Crystal record: V6CrMo3 (Amm2)

This crystal was derived from V3Cr2 (I4/mmm) by replacing 75% of the Cr by Mo in an ordered pattern.

Our DFT code relaxed the cell in r2SCAN, with our DFT code's soft PAW datasets, plane waves to 500 eV, Gaussian smearing of 0.1 eV. A copy was also relaxed with PBEsol (our DFT code) and the machine-learned potential PET-OMat-S.

Computing times, on virtual CPUs of a shared AMD EPYC server
Method | k-points | One run
r2SCAN (our DFT code) | 8×8×8 | 3.1 min on 1 CPU
PBEsol (our DFT code) | 8×8×8 | 1.8 min on 1 CPU
MS2 (VASP) | 8×8×8 | not given
PET-OMat-S | n/a | under 1 s on 1 CPU
One run is the wall time to compute the 10-atom cell from scratch, at fixed geometry with those k-points, plus any analysis of its bands, orbitals and charges, which differs between methods.

The properties listed below are for a state with no moment on Cr. The density of states is a broadened average over interpolated bands, and can be 20% or more from the value at the Fermi level itself.

The crystal is orthorhombic, Amm2 (No. 38), with a = 4.267 Å, b = 4.269 Å, c = 15.005 Å. Its sites are V 2a (0, 0, 0.0026), 2b (1/2, 0, 0.5025), 2a (0, 0, 0.7983), 2b (1/2, 0, 0.3002), 2b (1/2, 0, 0.6976), 2a (0, 0, 0.1975); Cr 2a (0, 0, 0.6016); Mo 2b (1/2, 0, 0.1015), 2b (1/2, 0, 0.8981), 2a (0, 0, 0.4000).

Property | Method and value
Formation energy (eV/atom) | r2SCAN gives −0.060, PBEsol gives −0.087, PET-OMat-S gives −0.077
Volume per atom (Å³) | r2SCAN gives 13.67, PBEsol gives 13.38, PET-OMat-S gives 13.88
Bulk modulus (GPa) | PBEsol gives 228, PET-OMat-S gives 204
Density of states within 0.4 eV of E_F (states/eV per atom) | r2SCAN gives 1.07, PBEsol gives 1.07
Shear modulus (GPa) | PBEsol gives 50, PET-OMat-S gives 35
Debye temperature from elasticity (K) | PBEsol gives 354, PET-OMat-S gives 299

It has no band gap in r2SCAN.

At 0 K, r2SCAN finds no imaginary vibration at the zone centre. Its r2SCAN energy of mixing from V3Cr2 and V3Mo2 in the I4/mmm structure is +16 meV/atom.